TaRuMn2O8 (Imm2)

The starting structure is that of FeTaO4 (Cm), with Fe replaced by Mn, and the Ta on one of its sites replaced by Ru.

VASP relaxed the atoms and the lattice in PBE+U, with PBE PAW potentials (O, Mn_pv, Ru_pv, Ta_pv), a 520 eV cutoff, Gaussian smearing of 0.05 eV, U = 3.9 eV on Mn d and 5×5×5 k-points along the computed cell's own vectors. r2SCAN was run once at that geometry, with no U, from the same starting spins. The spins are collinear and spin–orbit coupling is left out, so no moment has an orbital part. An atom's moment is the part within a sphere round it, so the atoms' moments needn't add up to the cell's. In a test, such moments on V to Ni lay typically 0.2 to 0.4 μB from measured ordered moments. In a test, a search of spin orders like the one below ended with antiparallel spins for three in four known antiferromagnets, and with parallel ones for seven in eight ferromagnets.

Computing times, on virtual CPUs of a shared Intel Xeon server
Method | k-points | Work | Runs | Total CPU time
PBE+U (VASP) | 5×5×5 | 1 cell of 12 atoms, relaxed | 15 | 4.2 h
r2SCAN (VASP) | 5×5×5 | 1 cell of 12 atoms, fixed geometry | 1 | 28 min
A total includes any relaxation, mostly from another method's geometry, and further runs for band edges, spin states, other properties or references, whose cells and meshes can differ.

The PBE+U formation energy is against the pure elements, each relaxed by the same method but with no U on Mn. It includes the fitted corrections of Wang et al. (2021) that the Materials Project uses: −0.687 eV for each O and −1.668 eV for each Mn. In a test on known compounds, such values lay typically 0.05 eV per atom from measured enthalpies, and over 0.18 in one case of ten. It doesn't show whether the crystal is stable against other compounds.

Property | Method and value
Net spin moment of the 12-atom cell | PBE+U gives 3.00 μB, r2SCAN gives 3.00 μB
Formation energy | PBE+U gives −2.188 eV/atom
Volume | PBE+U gives 11.31 Å³ per atom

In PBE+U the state given has antiparallel spins that don't cancel, and a gap at the computed k-points. Its spins started with sizes of 5 μB on Mn and 2 μB on Ru. The crystal was first relaxed from a start with parallel spins, and two other patterns of signs were then tried at that geometry. The lower lay 35 meV per atom of Mn or Ru below the first state, so it was relaxed in its turn and is the one given. The first had parallel spins, with a net moment of 8.96 μB for this cell. An order that wasn't tried may lie lower. The relaxation kept the symmetry of the atoms and their starting spins. Any distortions of under 0.02 Å were then averaged out. The crystal started in the space group Cm and ended in Imm2. That change may belong to this one state at 0 K, and need not be seen in a sample.

The crystal is orthorhombic (Imm2). Its 12-atom cell in JSON:
{"lattice_angstrom": [[4.4894, -3.3877, 0.0628], [4.4894, 3.3877, 0.0628], [-4.0444, 0.0, 4.4049]], "species": ["O", "O", "O", "O", "O", "O", "O", "O", "Mn", "Mn", "Ru", "Ta"], "fractional": [[0.1972, 0.1972, 0.9476], [0.6956, 0.3044, 0.9992], [0.3044, 0.6956, 0.9992], [0.8028, 0.8028, 0.5533], [0.189, 0.189, 0.4397], [0.6796, 0.3203, 0.4972], [0.3203, 0.6796, 0.4972], [0.8109, 0.8109, 0.0616], [0.5, 0.5, 0.7493], [0.0, 0.0, 0.4984], [0.5, 0.5, 0.2518], [0.0, 0.0, 0.0055]]}

Spin moments in μB, in the same order of atoms:
PBE+U: 0.02 0.12 0.12 0.02 −0.01 0.28 0.28 −0.01 −3.69 3.85 1.78 0.02
r2SCAN: 0.03 0.09 0.09 0.03 0.00 0.24 0.24 0.00 −3.42 3.69 1.81 0.01